Relaxed structures: HoAsO4

Films of HoAsO4 with (110) faces were cut to different thicknesses. Each has the bulk's composition, and bare surfaces. The in-plane lattice was held at the bulk's, and all atoms relaxed.

HoAsO4 (I41/amd), spin-polarized, relaxed in PBEsol:
{"group": "I4_1/amd", "origin": 2, "cell": {"a": 7.065, "c": 6.266}, "sites": [["As", "4a", 0, 0.25, 0.875], ["Ho", "4b", 0, 0.25, 0.375], ["O", "16h", 0, 0.0686, 0.6972]]}

The (110) surface of HoAsO4 (I41/amd), 7.5 Å film, spin-polarized, relaxed in PBEsol:
18
Lattice="5.897 0 0 -2.568 5.3085 0 0 0 19.8088" pbc="T T F"
O 1.295 0.677 6.448
O 2.034 4.631 6.448
As 0 0 7.304
Ho 1.665 2.654 7.519
O -0.287 1.414 8.277
O 3.616 3.895 8.277
O 2.759 1.422 9.003
O 0.57 3.887 9.003
As 2.948 0 9.904
Ho -1.284 2.654 9.904
O 4.311 0.449 10.805
O -0.982 4.86 10.805
O 0.267 2.297 11.531
O 3.062 3.012 11.531
Ho 0 0 12.29
As 1.665 2.654 12.505
O 1.619 1.194 13.361
O 1.71 4.115 13.361
